Relaxed structures: CuAl3

In CuAl3, a fraction x of the Cu atoms was replaced by Pt. Every composition used one cell of 16 atoms with 4 of these sites, and the atoms and the lattice relaxed.

CuPtAl6 (P4/mmm), relaxed in PBE (VASP):
{"group": "P4/mmm", "cell": {"a": 5.57, "c": 3.914}, "sites": [["Al", "2f", 0, 0.5, 0], ["Al", "4k", 0.2545, 0.2545, 0.5], ["Cu", "1c", 0.5, 0.5, 0], ["Pt", "1a", 0, 0, 0]]}

PtAl3 (Pm-3m), relaxed in PBE (VASP):
{"group": "Pm-3m", "cell": {"a": 3.93}, "sites": [["Al", "3c", 0, 0.5, 0.5], ["Pt", "1a", 0, 0, 0]]}
